Computed properties of ZrMoN2 (Pmm2)

ZrMoN2 was derived from CrMoN2 (Pmm2; itself made from MoN by substitution) by replacing Cr by Zr.

Method
PBEsol: plane-wave DFT (Quantum ESPRESSO), gave the structure
SevenNet-0: machine-learned potential, relaxed for itself

Computing times, on virtual CPUs of a shared server
Method | k-points | One run
PBEsol (Quantum ESPRESSO) | 13×13×8 | 85 s on 2 CPUs
r2SCAN (VASP) | 13×13×8 | not given
SevenNet-0 | n/a | under 1 s on 1 CPU
One run is the wall time to compute the 4-atom cell from scratch, at fixed geometry with those k-points, plus any analysis of its bands, orbitals and charges, which differs between methods.

The density of states is a broadened average over interpolated bands, and can be 20% or more from the value at the Fermi level itself.

Properties
Formation energy (eV/atom): PBEsol gives −1.191, SevenNet-0 gives −0.910
Volume per atom (Å³): PBEsol gives 10.84, SevenNet-0 gives 11.16
Bulk modulus (GPa): SevenNet-0 gives 312
Density of states at E_F (states/eV per atom): PBEsol gives 0.11

It has no band gap in PBEsol, and the states at the Fermi level are mainly Mo d and Zr d.

Stability
At 0 K, SevenNet-0 finds no imaginary vibration in a supercell of 32 atoms.

Structure
data_ZrMoN2
_symmetry_space_group_name_H-M 'Pmm2'
_symmetry_Int_Tables_number 25
_cell_length_a 2.858
_cell_length_b 2.956
_cell_length_c 5.131
_cell_angle_alpha 90
_cell_angle_beta 90
_cell_angle_gamma 90
loop_
_atom_site_label
_atom_site_fract_x
_atom_site_fract_y
_atom_site_fract_z
N1 0.5 0.5 0.844
N2 0.5 0 0.3183
Zr1 0 0.5 0.5002
Mo1 0 0 0.0042